Relaxed structures: W2O3I2Br2

In W2O3I2Br2, every O atom was replaced by S or Se. Each began in the structure of W2O3I2Br2, and the atoms and the lattice relaxed within its symmetry.

W2S3I2Br2 (P1), relaxed in rev-vdW-DF2 (VASP) (doubtful: the cells may differ in a second way, such as a distortion that only some of them made, so their differences needn't come from the stated change):
18
Lattice="9.0016 -3.7824 0.1806 8.9832 3.7488 0.0901 -5.2256 -0.0914 7.6776" pbc="T T T"
S 2.358 -1.059 0.448
S 2.363 1.038 0.541
S 11.97 -0.028 0.724
Br 8.694 0.002 1.627
I -0.441 0.034 2.183
Br 5.078 1.993 2.528
I 5.123 -1.884 2.771
I 7.761 1.558 5.152
Br 7.697 -1.881 5.446
Br 13.21 -0.138 5.889
I 4.287 -0.12 6.02
S 1.574 2.221 7.297
S 1.577 -2.453 7.41
S 0.156 -0.109 7.504
W 3.712 2.136 7.716
W 3.707 -2.349 7.759
W 8.268 1.516 7.849
W 8.294 -1.769 7.892

W2Se3I2Br2 (P1), relaxed in rev-vdW-DF2 (VASP) (doubtful: the cells may differ in a second way, such as a distortion that only some of them made, so their differences needn't come from the stated change):
18
Lattice="9.3982 -3.8055 0.4446 9.3758 3.771 0.3611 -5.2186 -0.0852 7.3487" pbc="T T T"
W 14.054 1.53 0.65
W 14.073 -1.605 0.709
Se 11.752 2.538 1.074
Se 11.773 -2.601 1.276
Se 12.514 -0.014 1.747
Br 8.791 0.006 1.762
I -0.731 0.032 2.01
Br 5.577 1.947 2.6
I 5.596 -1.837 2.838
I 8.143 1.517 5.34
Br 8.099 -1.822 5.66
I 4.822 -0.108 6.081
Br 14.25 -0.131 6.207
Se 1.879 2.429 6.572
Se 1.898 -2.673 6.727
Se 0.519 -0.109 7.15
W 4.2 -2.315 7.711
W 4.176 2.123 7.68
